Relaxed structures: GaAl3O6

In GaAl3O6, a fraction x of the Al atoms was replaced by In. Every composition used one cell of 10 atoms with 3 of these sites, and the atoms and the lattice relaxed.

GaIn3O6 (Cm), relaxed in PBE (Quantum ESPRESSO):
{"group": "Cm", "cell": {"a": 13.331, "b": 3.343, "c": 6.265, "beta": 102.04}, "sites": [["Ga", "2a", 0.0922, 0, 0.7965], ["In", "2a", 0.1557, 0.5, 0.3155], ["In", "2a", 0.345, 0, 0.6773], ["In", "2a", 0.4093, 0.5, 0.1954], ["O", "2a", 0.0168, 0.5, 0.7604], ["O", "2a", 0.1586, 0, 0.0935], ["O", "2a", 0.1693, 0, 0.5707], ["O", "2a", 0.3231, 0.5, 0.4362], ["O", "2a", 0.3348, 0.5, 0.8802], ["O", "2a", 0.495, 0, 0.2744]]}
